Au6SnSb (Pmm2)

This crystal was built from Cu6SnSb (Pmm2; itself made from Ag3Sn by substitution) by replacing Cu by Au.

How was it computed?
The geometry is from PBE (VASP, 500 eV cutoff) under symmetry constraints. Values from the machine-learned potential PET-MAD-S 1.6 follow a separate relaxation.

Computing times, on virtual CPUs of a shared server
Method | k-points | One run
PBE (VASP) | 9×7×8 | not given
r2SCAN (GPAW) | 9×7×8 | 4.4 min on 8 CPUs
PET-MAD-S 1.6 | n/a | under 1 s on 1 CPU
One run is the wall time to compute the 8-atom cell from scratch, at fixed geometry with those k-points, plus any analysis of its bands, orbitals and charges, which differs between methods.

A machine-learned potential finds that this structure, once disturbed, distorts and gains at least 9 meV per atom. Relaxed with PBE (GPAW) in place of PBE (VASP), this cell has proportions that differ by 12%, so its geometry is uncertain. The density of states is a broadened average over interpolated bands, and can be 20% or more from the value at the Fermi level itself.

Where are the atoms?
The crystal is orthorhombic (Pmm2). Its primitive cell in POSCAR format:
Au6SnSb
1.0
0 4.6427 0
0 0 5.9516
5.8686 0 0
Au Sn Sb
6 1 1
Direct
0.5 0 0.7182
0 0.5 0.277
0 0.2568 0.8399
0.5 0.2437 0.1584
0 0.7432 0.8399
0.5 0.7563 0.1584
0.5 0.5 0.6242
0 0 0.3839

What does the calculation predict?
Method | Formation energy (eV/atom) | Volume per atom (Å³) | Density of states at E_F (states/eV per atom)
PBE | −0.015 | 20.27 | 0.32
PET-MAD-S 1.6 | 0.053 | 19.69 | n/a

It has no band gap in PBE.

What is known of its stability?
At 0 K, PET-MAD-S 1.6 finds a vibration that is very soft or unstable.